Ga4Te3Se (P-6m2)

This crystal was modelled from Ga4Te3Se (P3m1; itself made from GaTe by substitution) by rearranging the Se and Te atoms into a pattern of space group P-6m2.

Method
r2SCAN+D3(BJ): meta-GGA DFT (our DFT code), gave the structure
PBE0@PBE: hybrid DFT (GPAW), at the r2SCAN+D3(BJ) geometry
PBE+D3(BJ): plane-wave DFT (our DFT code), relaxed for itself

Computing times, on virtual CPUs of a shared Intel Xeon (Granite Rapids) server
Method | k-points | One run
r2SCAN+D3(BJ) (our DFT code) | 7×7×1 | 3.7 min on 2 CPUs
r2SCAN+D3(BJ) (VASP) | 7×7×1 | not given
PBE+D3(BJ) (our DFT code) | 7×7×1 | 4.8 min on 1 CPU
r2SCAN+rVV10 (VASP) | 7×7×1 | not given
PBE0@PBE (GPAW) | 4×4×1 | not given
One run is the wall time to compute the 16-atom cell from scratch, at fixed geometry with those k-points, plus any analysis of its bands, orbitals and charges, which differs between methods.

Spin-orbit coupling is left out of the properties listed below, though the crystal holds Te.

Structure
data_Ga4Te3Se
_symmetry_space_group_name_H-M 'P-6m2'
_symmetry_Int_Tables_number 187
_cell_length_a 3.998
_cell_length_b 3.998
_cell_length_c 33.492
_cell_angle_alpha 90
_cell_angle_beta 90
_cell_angle_gamma 120
loop_
_atom_site_label
_atom_site_fract_x
_atom_site_fract_y
_atom_site_fract_z
Ga1 0.6667 0.3333 0.0364
Ga2 0.6667 0.3333 0.4639
Ga3 0 0 0.2078
Ga4 0 0 0.2801
Se1 0 0 0.0675
Te1 0 0 0.4254
Te2 0.6667 0.3333 0.3185
Te3 0.6667 0.3333 0.1694

Properties
Property | Method and value
Band gap (eV) | r2SCAN+D3(BJ) gives 0.36, PBE0@PBE gives 1.09, PBE+D3(BJ) gives 0.05
Formation energy (eV/atom) | r2SCAN+D3(BJ) gives −0.462, PBE+D3(BJ) gives −0.352
Volume per atom (Å³) | r2SCAN+D3(BJ) gives 28.98, PBE+D3(BJ) gives 28.64
Bulk modulus (GPa) | PBE+D3(BJ) gives 27

In r2SCAN+D3(BJ) the gap is direct in this ordered cell.

Stability
At 0 K, PBE+D3(BJ) finds no imaginary vibration at the zone centre.